Relaxed structures: K2PbSnI6

In K2PbSnI6, every I atom was replaced by Cl or Br. Each began in the structure of K2PbSnI6, and the atoms and the lattice relaxed within its symmetry.

K2PbSnBr6 (P4/mmm), held on the lattice of K2PbSnI6, relaxed in PBE:
{"group": "P4/mmm", "cell": {"a": 6.324, "c": 12.644}, "sites": [["Br", "2e", 0, 0.5, 0.5], ["Br", "2f", 0, 0.5, 0], ["Br", "2h", 0.5, 0.5, 0.2399], ["K", "2g", 0, 0, 0.2193], ["Pb", "1d", 0.5, 0.5, 0.5], ["Sn", "1c", 0.5, 0.5, 0]]}
